Relaxed structures: Mg3ZnSeTe3

Biaxial strain was applied to Mg3ZnSeTe3 in the (100) plane. Positive strain is tensile. Indices refer to the conventional cell of the ordered crystal (Cm). The atoms and the rest of the lattice relaxed, so that the only stress is the imposed one.

Mg3ZnSeTe3 (Cm), relaxed in HSE06:
{"group": "Cm", "cell": {"a": 14.694, "b": 4.422, "c": 7.664, "beta": 99.75}, "sites": [["Mg", "2a", 0.2489, 0, 0.7544], ["Mg", "2a", 0.2608, 0.5, 0.249], ["Mg", "2a", 0.4944, 0, 0.4804], ["Se", "2a", 0.4396, 0.5, 0.3055], ["Te", "2a", 0.1817, 0, 0.0679], ["Te", "2a", 0.1863, 0.5, 0.5565], ["Te", "2a", 0.4414, 0, 0.8233], ["Zn", "2a", 0.497, 0.5, 0.013]]}

Mg3ZnSeTe3 (Cm), -1.5% biaxial strain in the (100) plane, relaxed in HSE06:
{"group": "Cm", "cell": {"a": 14.843, "b": 4.356, "c": 7.549, "beta": 99.49}, "sites": [["Mg", "2a", 0.2501, 0, 0.7552], ["Mg", "2a", 0.262, 0.5, 0.2492], ["Mg", "2a", 0.4957, 0, 0.4808], ["Se", "2a", 0.4387, 0.5, 0.3055], ["Te", "2a", 0.1803, 0, 0.0679], ["Te", "2a", 0.1851, 0.5, 0.5559], ["Te", "2a", 0.4404, 0, 0.8224], ["Zn", "2a", 0.4978, 0.5, 0.0131]]}

Mg3ZnSeTe3 (Cm), -1.5% biaxial strain in the (100) plane, relaxed in PBEsol:
{"group": "Cm", "cell": {"a": 14.775, "b": 4.327, "c": 7.503, "beta": 99.36}, "sites": [["Mg", "2a", 0.2506, 0, 0.7568], ["Mg", "2a", 0.2622, 0.5, 0.2476], ["Mg", "2a", 0.4959, 0, 0.4807], ["Se", "2a", 0.439, 0.5, 0.3036], ["Te", "2a", 0.1782, 0, 0.068], ["Te", "2a", 0.1854, 0.5, 0.5557], ["Te", "2a", 0.4412, 0, 0.8247], ["Zn", "2a", 0.4974, 0.5, 0.0128]]}

Mg3ZnSeTe3 (Cm), -1.5% biaxial strain in the (100) plane, relaxed in r2SCAN:
{"group": "Cm", "cell": {"a": 14.822, "b": 4.35, "c": 7.542, "beta": 99.45}, "sites": [["Mg", "2a", 0.2502, 0, 0.7558], ["Mg", "2a", 0.262, 0.5, 0.2488], ["Mg", "2a", 0.4957, 0, 0.4803], ["Se", "2a", 0.4387, 0.5, 0.3046], ["Te", "2a", 0.1796, 0, 0.0679], ["Te", "2a", 0.1853, 0.5, 0.5561], ["Te", "2a", 0.4407, 0, 0.8235], ["Zn", "2a", 0.4978, 0.5, 0.0131]]}

Mg3ZnSeTe3 (Cm), -0.75% biaxial strain in the (100) plane, relaxed in HSE06:
{"group": "Cm", "cell": {"a": 14.768, "b": 4.389, "c": 7.607, "beta": 99.62}, "sites": [["Mg", "2a", 0.2495, 0, 0.7548], ["Mg", "2a", 0.2614, 0.5, 0.2491], ["Mg", "2a", 0.495, 0, 0.4806], ["Se", "2a", 0.4392, 0.5, 0.3055], ["Te", "2a", 0.181, 0, 0.0679], ["Te", "2a", 0.1857, 0.5, 0.5562], ["Te", "2a", 0.4409, 0, 0.8229], ["Zn", "2a", 0.4974, 0.5, 0.013]]}

Mg3ZnSeTe3 (Cm), -0.75% biaxial strain in the (100) plane, relaxed in PBEsol:
{"group": "Cm", "cell": {"a": 14.694, "b": 4.359, "c": 7.56, "beta": 99.5}, "sites": [["Mg", "2a", 0.2499, 0, 0.7562], ["Mg", "2a", 0.2617, 0.5, 0.2476], ["Mg", "2a", 0.4951, 0, 0.4806], ["Se", "2a", 0.4396, 0.5, 0.3036], ["Te", "2a", 0.179, 0, 0.0679], ["Te", "2a", 0.186, 0.5, 0.5559], ["Te", "2a", 0.4417, 0, 0.8253], ["Zn", "2a", 0.497, 0.5, 0.0128]]}

Mg3ZnSeTe3 (Cm), -0.75% biaxial strain in the (100) plane, relaxed in r2SCAN:
{"group": "Cm", "cell": {"a": 14.748, "b": 4.383, "c": 7.599, "beta": 99.58}, "sites": [["Mg", "2a", 0.2496, 0, 0.7553], ["Mg", "2a", 0.2614, 0.5, 0.2487], ["Mg", "2a", 0.495, 0, 0.4801], ["Se", "2a", 0.4392, 0.5, 0.3046], ["Te", "2a", 0.1804, 0, 0.0679], ["Te", "2a", 0.1859, 0.5, 0.5563], ["Te", "2a", 0.4412, 0, 0.824], ["Zn", "2a", 0.4974, 0.5, 0.0131]]}

Mg3ZnSeTe3 (Cm), +0.75% biaxial strain in the (100) plane, relaxed in HSE06:
{"group": "Cm", "cell": {"a": 14.62, "b": 4.455, "c": 7.722, "beta": 99.88}, "sites": [["Mg", "2a", 0.0063, 0.5, 0.5198], ["Mg", "2a", 0.2398, 0, 0.7511], ["Mg", "2a", 0.2518, 0.5, 0.246], ["Se", "2a", 0.06, 0, 0.6946], ["Te", "2a", 0.0582, 0.5, 0.1762], ["Te", "2a", 0.3132, 0, 0.4432], ["Te", "2a", 0.3175, 0.5, 0.932], ["Zn", "2a", 0.0034, 0, 0.987]]}

Mg3ZnSeTe3 (Cm), +0.75% biaxial strain in the (100) plane, relaxed in PBEsol:
{"group": "Cm", "cell": {"a": 14.534, "b": 4.425, "c": 7.674, "beta": 99.77}, "sites": [["Mg", "2a", 0.0064, 0.5, 0.5197], ["Mg", "2a", 0.2395, 0, 0.7525], ["Mg", "2a", 0.2514, 0.5, 0.2449], ["Se", "2a", 0.0594, 0, 0.6965], ["Te", "2a", 0.0572, 0.5, 0.1735], ["Te", "2a", 0.3129, 0, 0.4436], ["Te", "2a", 0.3194, 0.5, 0.9321], ["Zn", "2a", 0.0038, 0, 0.9872]]}

Mg3ZnSeTe3 (Cm), +0.75% biaxial strain in the (100) plane, relaxed in r2SCAN:
{"group": "Cm", "cell": {"a": 14.601, "b": 4.449, "c": 7.714, "beta": 99.84}, "sites": [["Mg", "2a", 0.0063, 0.5, 0.5203], ["Mg", "2a", 0.2398, 0, 0.7515], ["Mg", "2a", 0.2517, 0.5, 0.2455], ["Se", "2a", 0.0599, 0, 0.6955], ["Te", "2a", 0.0578, 0.5, 0.175], ["Te", "2a", 0.313, 0, 0.4432], ["Te", "2a", 0.3182, 0.5, 0.932], ["Zn", "2a", 0.0033, 0, 0.987]]}

Mg3ZnSeTe3 (Cm), +1.5% biaxial strain in the (100) plane, relaxed in HSE06:
{"group": "Cm", "cell": {"a": 14.547, "b": 4.488, "c": 7.779, "beta": 100.01}, "sites": [["Mg", "2a", 0.0068, 0.5, 0.5201], ["Mg", "2a", 0.2404, 0, 0.7512], ["Mg", "2a", 0.2524, 0.5, 0.2464], ["Se", "2a", 0.0595, 0, 0.6946], ["Te", "2a", 0.0577, 0.5, 0.1758], ["Te", "2a", 0.3126, 0, 0.4429], ["Te", "2a", 0.3168, 0.5, 0.932], ["Zn", "2a", 0.0037, 0, 0.987]]}

Mg3ZnSeTe3 (Cm), +1.5% biaxial strain in the (100) plane, relaxed in PBEsol:
{"group": "Cm", "cell": {"a": 14.455, "b": 4.458, "c": 7.732, "beta": 99.91}, "sites": [["Mg", "2a", 0.0071, 0.5, 0.52], ["Mg", "2a", 0.2402, 0, 0.7525], ["Mg", "2a", 0.2521, 0.5, 0.2454], ["Se", "2a", 0.0589, 0, 0.6965], ["Te", "2a", 0.0567, 0.5, 0.173], ["Te", "2a", 0.3123, 0, 0.4433], ["Te", "2a", 0.3186, 0.5, 0.9322], ["Zn", "2a", 0.0041, 0, 0.9871]]}

Mg3ZnSeTe3 (Cm), +1.5% biaxial strain in the (100) plane, relaxed in r2SCAN:
{"group": "Cm", "cell": {"a": 14.529, "b": 4.482, "c": 7.772, "beta": 99.97}, "sites": [["Mg", "2a", 0.0069, 0.5, 0.5206], ["Mg", "2a", 0.2404, 0, 0.7516], ["Mg", "2a", 0.2523, 0.5, 0.2459], ["Se", "2a", 0.0595, 0, 0.6955], ["Te", "2a", 0.0574, 0.5, 0.1745], ["Te", "2a", 0.3124, 0, 0.4429], ["Te", "2a", 0.3175, 0.5, 0.932], ["Zn", "2a", 0.0037, 0, 0.9869]]}

Mg3ZnSeTe3 (Cm), +1.5% biaxial strain in the (100) plane, other dimensions held, relaxed in HSE06:
{"group": "Cm", "cell": {"a": 14.7, "b": 4.488, "c": 7.779, "beta": 99.89}, "sites": [["Mg", "2a", 0.0061, 0.5, 0.5199], ["Mg", "2a", 0.2401, 0, 0.7511], ["Mg", "2a", 0.2518, 0.5, 0.2461], ["Se", "2a", 0.0601, 0, 0.6948], ["Te", "2a", 0.0582, 0.5, 0.1759], ["Te", "2a", 0.313, 0, 0.443], ["Te", "2a", 0.3174, 0.5, 0.9322], ["Zn", "2a", 0.0033, 0, 0.9869]]}

Mg3ZnSeTe3 (Cm), +1.5% biaxial strain in the (100) plane, other dimensions held, relaxed in PBEsol:
{"group": "Cm", "cell": {"a": 14.62, "b": 4.458, "c": 7.732, "beta": 99.78}, "sites": [["Mg", "2a", 0.0062, 0.5, 0.52], ["Mg", "2a", 0.2399, 0, 0.7525], ["Mg", "2a", 0.2515, 0.5, 0.2449], ["Se", "2a", 0.0596, 0, 0.6969], ["Te", "2a", 0.0572, 0.5, 0.1731], ["Te", "2a", 0.3127, 0, 0.4433], ["Te", "2a", 0.3193, 0.5, 0.9323], ["Zn", "2a", 0.0036, 0, 0.987]]}

Mg3ZnSeTe3 (Cm), +1.5% biaxial strain in the (100) plane, other dimensions held, relaxed in r2SCAN:
{"group": "Cm", "cell": {"a": 14.681, "b": 4.482, "c": 7.772, "beta": 99.86}, "sites": [["Mg", "2a", 0.0061, 0.5, 0.5205], ["Mg", "2a", 0.2401, 0, 0.7515], ["Mg", "2a", 0.2518, 0.5, 0.2456], ["Se", "2a", 0.06, 0, 0.6958], ["Te", "2a", 0.0578, 0.5, 0.1747], ["Te", "2a", 0.3128, 0, 0.443], ["Te", "2a", 0.3181, 0.5, 0.9322], ["Zn", "2a", 0.0033, 0, 0.9869]]}
